Relaxed structures: YSc2Al3N6

In YSc2Al3N6, every Al atom was replaced by B, Ga or In. Each began in the structure of YSc2Al3N6, and the atoms and the lattice relaxed within its symmetry.

YSc2Ga3N6 (C2), held on the lattice of YSc2Al3N6, relaxed in PBEsol (VASP):
{"group": "C2", "cell": {"a": 5.403, "b": 9.187, "c": 5.39, "beta": 111.01}, "sites": [["Ga", "2a", 0, 0.3362, 0], ["Ga", "2b", 0, 0.4937, 0.5], ["Ga", "2b", 0, 0.8329, 0.5], ["N", "4c", 0.2352, 0.342, 0.7468], ["N", "4c", 0.243, 0.9876, 0.7422], ["N", "4c", 0.2499, 0.6699, 0.7358], ["Sc", "2a", 0, 0.0021, 0], ["Sc", "2b", 0, 0.1687, 0.5], ["Y", "2a", 0, 0.6672, 0]]}
